Relaxed structures: SnPt3Se8

In SnPt3Se8, every Se atom was replaced by S or Te. Each began in the structure of SnPt3Se8, and the atoms and the lattice relaxed within its symmetry.

SnPt3Se8 (C2/m), relaxed in optB88-vdW (CP2K):
{"group": "C2/m", "cell": {"a": 11.034, "b": 7.656, "c": 6.621, "beta": 90.14}, "sites": [["Pt", "2c", 0, 0, 0.5], ["Pt", "4g", 0, 0.2474, 0], ["Se", "4i", 0.1208, 0, 0.832], ["Se", "4i", 0.127, 0.5, 0.86], ["Se", "8j", 0.128, 0.2333, 0.323], ["Sn", "2d", 0, 0.5, 0.5]]}

SnPt3S8 (C2/m), relaxed in rev-vdW-DF2 (VASP):
{"group": "C2/m", "cell": {"a": 10.517, "b": 7.215, "c": 6.235, "beta": 90.07}, "sites": [["Pt", "2c", 0, 0, 0.5], ["Pt", "4g", 0, 0.2481, 0], ["S", "4i", 0.1173, 0, 0.8327], ["S", "4i", 0.1237, 0.5, 0.8577], ["S", "8j", 0.1246, 0.2339, 0.3229], ["Sn", "2d", 0, 0.5, 0.5]]}

SnPt3S8 (C2/m), relaxed in optB88-vdW (CP2K):
{"group": "C2/m", "cell": {"a": 10.611, "b": 7.262, "c": 6.279, "beta": 90.08}, "sites": [["Pt", "2c", 0, 0, 0.5], ["Pt", "4g", 0, 0.2479, 0], ["S", "4i", 0.1178, 0, 0.8325], ["S", "4i", 0.1237, 0.5, 0.8583], ["S", "8j", 0.1246, 0.2336, 0.3227], ["Sn", "2d", 0, 0.5, 0.5]]}

SnPt3Te8 (C2/m), relaxed in rev-vdW-DF2 (VASP):
{"group": "C2/m", "cell": {"a": 10.785, "b": 8.257, "c": 7.149, "beta": 90.4}, "sites": [["Pt", "2c", 0, 0, 0.5], ["Pt", "4g", 0, 0.2452, 0], ["Sn", "2d", 0, 0.5, 0.5], ["Te", "4i", 0.1283, 0, 0.1718], ["Te", "4i", 0.1353, 0.5, 0.1358], ["Te", "8j", 0.1372, 0.2304, 0.6805]]}

SnPt3Te8 (C2/m), relaxed in optB88-vdW (CP2K):
{"group": "C2/m", "cell": {"a": 11.426, "b": 8.325, "c": 7.2, "beta": 90.29}, "sites": [["Pt", "2c", 0, 0, 0.5], ["Pt", "4g", 0, 0.2453, 0], ["Sn", "2d", 0, 0.5, 0.5], ["Te", "4i", 0.1239, 0, 0.1715], ["Te", "4i", 0.1315, 0.5, 0.1355], ["Te", "8j", 0.1326, 0.2306, 0.6797]]}

SnPt3S8 (C2/m), held on the lattice of SnPt3Se8, relaxed in r2SCAN+D3(BJ) (VASP):
{"group": "C2/m", "cell": {"a": 11.226, "b": 7.492, "c": 6.474, "beta": 90.23}, "sites": [["Pt", "2c", 0, 0, 0.5], ["Pt", "4g", 0, 0.2481, 0], ["S", "4i", 0.1037, 0, 0.8341], ["S", "4i", 0.1097, 0.5, 0.8596], ["S", "8j", 0.1099, 0.2325, 0.3224], ["Sn", "2d", 0, 0.5, 0.5]]}

SnPt3S8 (C2/m), held on the lattice of SnPt3Se8, relaxed in rev-vdW-DF2 (VASP) (doubtful: it relaxed to a cell whose proportions differ from the given one's by over 8%):
{"group": "C2/m", "cell": {"a": 10.473, "b": 7.624, "c": 6.598, "beta": 90.01}, "sites": [["Pt", "2c", 0, 0, 0.5], ["Pt", "4g", 0, 0.2477, 0], ["S", "4i", 0.1104, 0, 0.833], ["S", "4i", 0.1164, 0.5, 0.8621], ["S", "8j", 0.1164, 0.2308, 0.3204], ["Sn", "2d", 0, 0.5, 0.5]]}

SnPt3S8 (C2/m), held on the lattice of SnPt3Se8, relaxed in optB88-vdW (CP2K):
{"group": "C2/m", "cell": {"a": 11.036, "b": 7.655, "c": 6.62, "beta": 90.14}, "sites": [["Pt", "2c", 0, 0, 0.5], ["Pt", "4g", 0, 0.2476, 0], ["S", "4i", 0.1075, 0, 0.8337], ["S", "4i", 0.1133, 0.5, 0.8637], ["S", "8j", 0.1129, 0.23, 0.3202], ["Sn", "2d", 0, 0.5, 0.5]]}
